Relaxed structures: GaS

In GaS, one Ga atom in 14 was replaced by Na, Rh or Re. All runs used one cell of 28 atoms, in which the atoms and the lattice relaxed.

Na substituting for Ga in GaS (R-3m), 1 in 14, relaxed in r2SCAN+rVV10:
{"group": "R3", "cell": {"a": 9.621, "c": 22.549}, "sites": [["Ga", "3a", 0, 0, 0.6975], ["Ga", "9b", 0.0325, 0.226, 0.2877], ["Ga", "9b", 0.0387, 0.2383, 0.1802], ["Ga", "9b", 0.1371, 0.722, 0.5126], ["Ga", "9b", 0.1545, 0.7161, 0.6204], ["Na", "3a", 0, 0, 0.5517], ["S", "3a", 0, 0, 0.3388], ["S", "3a", 0, 0, 0.8009], ["S", "9b", 0.0453, 0.2383, 0.4715], ["S", "9b", 0.0495, 0.2367, 0.0036], ["S", "9b", 0.1378, 0.7056, 0.8022], ["S", "9b", 0.1427, 0.7149, 0.3255]]}

Na substituting for Ga in GaS (R-3m), 1 in 14, relaxed in rVV10:
{"group": "R3", "cell": {"a": 9.815, "c": 22.709}, "sites": [["Ga", "3a", 0, 0, 0.2683], ["Ga", "9b", 0.0322, 0.2262, 0.8594], ["Ga", "9b", 0.039, 0.239, 0.7508], ["Ga", "9b", 0.1366, 0.7234, 0.0837], ["Ga", "9b", 0.1544, 0.7171, 0.1925], ["Na", "3a", 0, 0, 0.1214], ["S", "3a", 0, 0, 0.373], ["S", "3a", 0, 0, 0.911], ["S", "9b", 0.0447, 0.237, 0.042], ["S", "9b", 0.05, 0.2367, 0.5759], ["S", "9b", 0.1377, 0.7055, 0.3729], ["S", "9b", 0.1419, 0.7154, 0.8983]]}

Rh substituting for Ga in GaS (R-3m), 1 in 14, spin-polarized, relaxed in r2SCAN+rVV10:
{"group": "R3", "cell": {"a": 9.549, "c": 22.97}, "sites": [["Ga", "3a", 0, 0, 0.1911], ["Ga", "9b", 0.0428, 0.2332, 0.7573], ["Ga", "9b", 0.0431, 0.2331, 0.8628], ["Ga", "9b", 0.1444, 0.7106, 0.0903], ["Ga", "9b", 0.1456, 0.7121, 0.1959], ["Rh", "3a", 0, 0, 0.0847], ["S", "3a", 0, 0, 0.3752], ["S", "3a", 0, 0, 0.9115], ["S", "9b", 0.0469, 0.2382, 0.5767], ["S", "9b", 0.0495, 0.2456, 0.0478], ["S", "9b", 0.1395, 0.71, 0.3775], ["S", "9b", 0.1447, 0.7139, 0.9043]]}

Rh substituting for Ga in GaS (R-3m), 1 in 14, spin-polarized, relaxed in rVV10:
{"group": "R3", "cell": {"a": 9.735, "c": 22.935}, "sites": [["Ga", "3a", 0, 0, 0.6669], ["Ga", "9b", 0.0447, 0.811, 0.4341], ["Ga", "9b", 0.046, 0.8116, 0.3266], ["Ga", "9b", 0.1425, 0.4325, 0.7674], ["Ga", "9b", 0.1431, 0.4322, 0.66], ["Rh", "3a", 0, 0, 0.775], ["S", "3a", 0, 0, 0.4831], ["S", "3a", 0, 0, 0.9446], ["S", "9b", 0.0437, 0.8063, 0.1477], ["S", "9b", 0.047, 0.8124, 0.6175], ["S", "9b", 0.1379, 0.4217, 0.4781], ["S", "9b", 0.1422, 0.4282, 0.9454]]}

Re substituting for Ga in GaS (R-3m), 1 in 14, relaxed in r2SCAN+rVV10:
{"group": "R3", "cell": {"a": 9.505, "c": 23.196}, "sites": [["Ga", "3a", 0, 0, 0.8129], ["Ga", "9b", 0.045, 0.8109, 0.5749], ["Ga", "9b", 0.0475, 0.8096, 0.47], ["Ga", "9b", 0.1429, 0.4281, 0.8033], ["Ga", "9b", 0.1434, 0.432, 0.9081], ["Re", "3a", 0, 0, 0.9198], ["S", "3a", 0, 0, 0.0908], ["S", "3a", 0, 0, 0.6233], ["S", "9b", 0.0461, 0.8081, 0.2881], ["S", "9b", 0.0464, 0.8124, 0.7602], ["S", "9b", 0.1412, 0.426, 0.6224], ["S", "9b", 0.1427, 0.4284, 0.0908]]}

Re substituting for Ga in GaS (R-3m), 1 in 14, relaxed in rVV10:
{"group": "R3", "cell": {"a": 9.699, "c": 23.145}, "sites": [["Ga", "3a", 0, 0, 0.6713], ["Ga", "9b", 0.0448, 0.811, 0.4327], ["Ga", "9b", 0.0476, 0.8094, 0.3257], ["Ga", "9b", 0.1425, 0.4271, 0.6591], ["Ga", "9b", 0.1435, 0.4316, 0.7659], ["Re", "3a", 0, 0, 0.7799], ["S", "3a", 0, 0, 0.482], ["S", "3a", 0, 0, 0.9466], ["S", "9b", 0.046, 0.8133, 0.6157], ["S", "9b", 0.0466, 0.8086, 0.1467], ["S", "9b", 0.1426, 0.4283, 0.9459], ["S", "9b", 0.1428, 0.4275, 0.4818]]}
